Relaxed structures: SnGe4

Films of SnGe4 with (100) faces were cut to different thicknesses. Hydrogen caps every broken bond. Indices refer to the conventional cell of the ordered crystal (C2/m). On the cubic axes of the simpler crystal in which Ge and Sn aren't told apart, (100) is of the type {211}. The in-plane lattice was held at the bulk's, and all atoms relaxed.

SnGe4 (C2/m), relaxed in PBE:
{"group": "C2/m", "cell": {"a": 13.916, "b": 4.203, "c": 10.278, "beta": 119.24}, "sites": [["Ge", "4i", 0.101, 0.5, 0.0355], ["Ge", "4i", 0.1124, 0.5, 0.8002], ["Ge", "4i", 0.1993, 0, 0.1755], ["Ge", "4i", 0.2073, 0, 0.425], ["Sn", "4i", 0.0031, 0, 0.64]]}

The (100) surface of SnGe4 (C2/m), 6.1 Å film, hydrogen-capped, relaxed in PBE:
18
Lattice="10.2775 0 0 0 4.2034 0 0 0 20.6852" pbc="T T F"
H 3.13 2.102 6.603
H 6.748 0.869 7.053
H 6.748 3.334 7.053
H 0.078 0 7.666
Ge 6.239 2.102 7.825
Ge 3.796 2.102 8.012
Ge 0.595 0 9.132
Ge 3.046 0 9.155
Sn 7.134 2.102 10.303
Sn 9.941 2.102 10.382
Ge 3.751 0 11.53
Ge 6.203 0 11.553
Ge 3.001 2.102 12.673
Ge 0.558 2.102 12.86
H 6.719 0 13.019
H 0.049 0.869 13.632
H 0.049 3.334 13.632
H 3.667 2.102 14.082

The (100) surface of SnGe4 (C2/m), 12.1 Å film, hydrogen-capped, relaxed in PBE:
28
Lattice="10.2775 0 0 0 4.2034 0 0 0 26.7565" pbc="T T F"
H 3.068 2.102 6.682
H 6.732 0.867 7.071
H 6.732 3.337 7.071
H 0.185 0 7.589
Ge 6.215 2.102 7.837
Ge 3.784 2.102 8.069
Ge 0.607 0 9.087
Ge 3.059 0 9.232
Sn 7.103 2.102 10.327
Sn 9.924 2.102 10.313
Ge 3.736 0 11.637
Ge 6.231 0 11.67
Ge 2.94 2.102 12.807
Ge 0.427 2.102 12.851
Ge 7.255 0 13.95
Ge 9.769 0 13.906
Ge 3.965 2.102 15.087
Ge 6.46 2.102 15.12
Sn 0.272 0 16.444
Sn 3.093 0 16.43
Ge 7.137 2.102 17.525
Ge 9.589 2.102 17.669
Ge 6.412 0 18.687
Ge 3.98 0 18.92
H 10.011 2.102 19.168
H 3.463 1.235 19.685
H 3.463 2.969 19.685
H 7.127 0 20.074

The (100) surface of SnGe4 (C2/m), 18.2 Å film, hydrogen-capped, relaxed in PBE:
38
Lattice="10.2775 0 0 0 4.2034 0 0 0 32.8279" pbc="T T F"
H 3.106 2.102 6.651
H 6.761 0.867 7.098
H 6.761 3.336 7.098
H 0.178 0 7.582
Ge 6.233 2.102 7.857
Ge 3.796 2.102 8.05
Ge 0.61 0 9.078
Ge 3.063 0 9.208
Sn 9.931 2.102 10.312
Sn 7.109 2.102 10.354
Ge 3.735 0 11.615
Ge 6.228 0 11.699
Ge 2.948 2.102 12.787
Ge 0.434 2.102 12.852
Ge 9.759 0 13.895
Ge 7.252 0 13.987
Ge 3.977 2.102 15.065
Ge 6.474 2.102 15.185
Sn 0.242 0 16.441
Sn 3.075 0 16.387
Ge 7.12 2.102 17.643
Ge 9.618 2.102 17.763
Ge 6.343 0 18.841
Ge 3.835 0 18.933
Ge 0.368 2.102 20.041
Ge 2.882 2.102 19.976
Ge 7.366 0 21.129
Ge 9.859 0 21.213
Sn 3.663 2.102 22.516
Sn 6.485 2.102 22.474
Ge 0.253 0 23.62
Ge 2.707 0 23.749
Ge 9.798 2.102 24.778
Ge 7.362 2.102 24.971
H 3.139 0 25.246
H 6.834 0.867 25.73
H 6.834 3.336 25.73
H 0.211 2.102 26.177
